Relaxed structures: Cu2ZnSnS4

The Zn and Sn atoms of Cu2ZnSnS4 were arranged in different patterns on the sites that they share. All patterns used one cell of 16 atoms with 4 of these sites, and the atoms and the lattice relaxed.

Cu2ZnSnS4 (Pm), relaxed in r2SCAN (our DFT code):
{"group": "Pm", "cell": {"a": 6.31, "b": 3.828, "c": 6.592, "beta": 90.04}, "sites": [["Cu", "1b", 0.4828, 0.5, 0.8349], ["Cu", "1b", 0.9991, 0.5, 0.1678], ["S", "1a", 0.3806, 0, 0.6647], ["S", "1a", 0.8562, 0, 0.3079], ["S", "1b", 0.3599, 0.5, 0.1594], ["S", "1b", 0.8466, 0.5, 0.8465], ["Sn", "1a", 0.9979, 0, 0.6476], ["Zn", "1a", 0.4759, 0, 0.3146]]}

Cu2ZnSnS4 (Pm), relaxed in PBEsol (GPAW):
{"group": "Pm", "cell": {"a": 6.27, "b": 3.811, "c": 6.544, "beta": 90.06}, "sites": [["Cu", "1b", 0.0011, 0.5, 0.1683], ["Cu", "1b", 0.5185, 0.5, 0.834], ["S", "1a", 0.1445, 0, 0.3041], ["S", "1a", 0.6161, 0, 0.6655], ["S", "1b", 0.1552, 0.5, 0.8491], ["S", "1b", 0.6401, 0.5, 0.1597], ["Sn", "1a", 0.0021, 0, 0.647], ["Zn", "1a", 0.5235, 0, 0.3158]]}

Cu2ZnSnS4 (Pmc21), relaxed in r2SCAN (our DFT code):
{"group": "Pmc2_1", "cell": {"a": 7.616, "b": 6.62, "c": 6.323}, "sites": [["Cu", "4c", 0.2404, 0.1683, 0.5098], ["S", "2a", 0, 0.3301, 0.6392], ["S", "2b", 0.5, 0.3135, 0.6261], ["S", "4c", 0.2387, 0.1549, 0.1468], ["Sn", "2b", 0.5, 0.3219, 0.0217], ["Zn", "2a", 0, 0.351, 0.0009]]}

Cu2ZnSnS4 (Pmc21), relaxed in PBEsol (GPAW):
{"group": "Pmc2_1", "cell": {"a": 7.574, "b": 6.576, "c": 6.289}, "sites": [["Cu", "4c", 0.241, 0.1691, 0.5096], ["S", "2a", 0, 0.3292, 0.6391], ["S", "2b", 0.5, 0.3089, 0.6241], ["S", "4c", 0.2366, 0.1534, 0.1475], ["Sn", "2b", 0.5, 0.323, 0.0221], ["Zn", "2a", 0, 0.3502, 0.0017]]}
